Relaxed structures: Ba2SnTiO6

In Ba2SnTiO6, one Ti atom in 4 was replaced by Fe, Ni or Sb. All runs used one cell of 40 atoms, in which the atoms and the lattice relaxed.

Fe substituting for Ti in Ba2SnTiO6 (Fm-3m), 1 in 4, spin-polarized, relaxed in PBEsol (VASP):
{"group": "Pm-3m", "cell": {"a": 8.106}, "sites": [["Ba", "8g", 0.2485, 0.2485, 0.2485], ["Fe", "1a", 0, 0, 0], ["O", "6e", 0, 0, 0.2418], ["O", "6f", 0.243, 0.5, 0.5], ["O", "12h", 0, 0.2562, 0.5], ["Sn", "1b", 0.5, 0.5, 0.5], ["Sn", "3d", 0, 0, 0.5], ["Ti", "3c", 0, 0.5, 0.5]]}

Ni substituting for Ti in Ba2SnTiO6 (Fm-3m), 1 in 4, relaxed in PBEsol (VASP):
{"group": "Pm-3m", "cell": {"a": 8.088}, "sites": [["Ba", "8g", 0.247, 0.247, 0.247], ["Ni", "1a", 0, 0, 0], ["O", "6e", 0, 0, 0.2398], ["O", "6f", 0.2423, 0.5, 0.5], ["O", "12h", 0, 0.2551, 0.5], ["Sn", "1b", 0.5, 0.5, 0.5], ["Sn", "3d", 0, 0, 0.5], ["Ti", "3c", 0, 0.5, 0.5]]}

Sb substituting for Ti in Ba2SnTiO6 (Fm-3m), 1 in 4, spin-polarized, relaxed in PBEsol (VASP):
{"group": "Pm-3m", "cell": {"a": 8.183}, "sites": [["Ba", "8g", 0.2532, 0.2532, 0.2532], ["O", "6e", 0, 0, 0.2496], ["O", "6f", 0.2445, 0.5, 0.5], ["O", "12h", 0, 0.2581, 0.5], ["Sb", "1a", 0, 0, 0], ["Sn", "1b", 0.5, 0.5, 0.5], ["Sn", "3d", 0, 0, 0.5], ["Ti", "3c", 0, 0.5, 0.5]]}
